Relaxed structures: W3ReS4Se4

In W3ReS4Se4, every W atom was replaced by Nb or Mo. Each began in the structure of W3ReS4Se4, and the atoms and the lattice relaxed within its symmetry.

W3ReS4Se4 (P3m1), unstable to distortion according to a learned potential, relaxed in PBE+D3(BJ) (VASP):
{"group": "P3m1", "cell": {"a": 3.205, "c": 24.908}, "sites": [["Re", "1b", "1/3", "2/3", 0.1196], ["S", "1b", "1/3", "2/3", 0.3086], ["S", "1b", "1/3", "2/3", 0.8099], ["S", "1c", "2/3", "1/3", 0.0604], ["S", "1c", "2/3", "1/3", 0.6932], ["Se", "1b", "1/3", "2/3", 0.44], ["Se", "1b", "1/3", "2/3", 0.9412], ["Se", "1c", "2/3", "1/3", 0.1915], ["Se", "1c", "2/3", "1/3", 0.5619], ["W", "1b", "1/3", "2/3", 0.6311], ["W", "1c", "2/3", "1/3", 0.3707], ["W", "1c", "2/3", "1/3", 0.872]]}

W3ReS4Se4 (P3m1), unstable to distortion according to a learned potential, relaxed in rev-vdW-DF2 (CP2K):
{"group": "P3m1", "cell": {"a": 3.235, "c": 25.655}, "sites": [["Re", "1b", "1/3", "2/3", 0.119], ["S", "1b", "1/3", "2/3", 0.3098], ["S", "1b", "1/3", "2/3", 0.8116], ["S", "1c", "2/3", "1/3", 0.0617], ["S", "1c", "2/3", "1/3", 0.6927], ["Se", "1b", "1/3", "2/3", 0.4375], ["Se", "1b", "1/3", "2/3", 0.9393], ["Se", "1c", "2/3", "1/3", 0.1888], ["Se", "1c", "2/3", "1/3", 0.5651], ["W", "1b", "1/3", "2/3", 0.6325], ["W", "1c", "2/3", "1/3", 0.3701], ["W", "1c", "2/3", "1/3", 0.8719]]}

Nb3ReS4Se4 (P3m1), unstable to distortion according to a learned potential, relaxed in PBE+D3(BJ) (VASP):
{"group": "P3m1", "cell": {"a": 3.343, "c": 24.148}, "sites": [["Nb", "1b", "1/3", "2/3", 0.6328], ["Nb", "1c", "2/3", "1/3", 0.3665], ["Nb", "1c", "2/3", "1/3", 0.8724], ["Re", "1b", "1/3", "2/3", 0.1226], ["S", "1b", "1/3", "2/3", 0.3029], ["S", "1b", "1/3", "2/3", 0.8101], ["S", "1c", "2/3", "1/3", 0.0639], ["S", "1c", "2/3", "1/3", 0.6954], ["Se", "1b", "1/3", "2/3", 0.4378], ["Se", "1b", "1/3", "2/3", 0.9445], ["Se", "1c", "2/3", "1/3", 0.1903], ["Se", "1c", "2/3", "1/3", 0.5608]]}

Nb3ReS4Se4 (P3m1), unstable to distortion according to a learned potential, relaxed in rev-vdW-DF2 (CP2K):
{"group": "P3m1", "cell": {"a": 3.385, "c": 24.874}, "sites": [["Nb", "1b", "1/3", "2/3", 0.6339], ["Nb", "1c", "2/3", "1/3", 0.3656], ["Nb", "1c", "2/3", "1/3", 0.8726], ["Re", "1b", "1/3", "2/3", 0.1222], ["S", "1b", "1/3", "2/3", 0.3036], ["S", "1b", "1/3", "2/3", 0.8116], ["S", "1c", "2/3", "1/3", 0.0653], ["S", "1c", "2/3", "1/3", 0.6951], ["Se", "1b", "1/3", "2/3", 0.4355], ["Se", "1b", "1/3", "2/3", 0.9431], ["Se", "1c", "2/3", "1/3", 0.188], ["Se", "1c", "2/3", "1/3", 0.5634]]}
